Relaxed structures: InMnGaF6

In InMnGaF6, every F atom was replaced by H, Cl or Br. Each began in the structure of InMnGaF6, and the atoms and the lattice relaxed within its symmetry.

InMnGaF6 (P312), spin-polarized, relaxed in PBEsol (VASP) (doubtful):
{"group": "P312", "cell": {"a": 5.436, "c": 5.712}, "sites": [["F", "6l", 0.3605, 0.0585, 0.8113], ["Ga", "1e", "2/3", "1/3", 0], ["In", "1d", "1/3", "2/3", 0.5], ["Mn", "1a", 0, 0, 0]]}

InMnGaF6 (P312), spin-polarized, relaxed in LDA (GPAW):
{"group": "P312", "cell": {"a": 5.389, "c": 5.481}, "sites": [["F", "6l", 0.3576, 0.0561, 0.8039], ["Ga", "1e", "2/3", "1/3", 0], ["In", "1d", "1/3", "2/3", 0.5], ["Mn", "1a", 0, 0, 0]]}

InMnGaF6 (P312), spin-polarized, relaxed in MS2 (GPAW):
{"group": "P312", "cell": {"a": 5.483, "c": 5.77}, "sites": [["F", "6l", 0.3611, 0.0577, 0.8121], ["Ga", "1e", "2/3", "1/3", 0], ["In", "1d", "1/3", "2/3", 0.5], ["Mn", "1a", 0, 0, 0]]}

InMnGaH6 (P312), spin-polarized, relaxed in MS2 (GPAW):
{"group": "P312", "cell": {"a": 4.396, "c": 5.578}, "sites": [["Ga", "1e", "2/3", "1/3", 0], ["H", "6l", 0.0123, 0.3125, 0.8215], ["In", "1d", "1/3", "2/3", 0.5], ["Mn", "1a", 0, 0, 0]]}

InMnGaCl6 (P312), spin-polarized, relaxed in MS2 (GPAW):
{"group": "P312", "cell": {"a": 6.391, "c": 7.011}, "sites": [["Cl", "6l", 0.3501, 0.0429, 0.8027], ["Ga", "1e", "2/3", "1/3", 0], ["In", "1d", "1/3", "2/3", 0.5], ["Mn", "1a", 0, 0, 0]]}

InMnGaBr6 (P312), spin-polarized, relaxed in LDA (GPAW):
{"group": "P312", "cell": {"a": 6.622, "c": 6.798}, "sites": [["Br", "6l", 0.3418, 0.039, 0.7831], ["Ga", "1e", "2/3", "1/3", 0], ["In", "1d", "1/3", "2/3", 0.5], ["Mn", "1a", 0, 0, 0]]}

InMnGaBr6 (P312), spin-polarized, relaxed in MS2 (GPAW):
{"group": "P312", "cell": {"a": 6.771, "c": 7.222}, "sites": [["Br", "6l", 0.3468, 0.0399, 0.7946], ["Ga", "1e", "2/3", "1/3", 0], ["In", "1d", "1/3", "2/3", 0.5], ["Mn", "1a", 0, 0, 0]]}
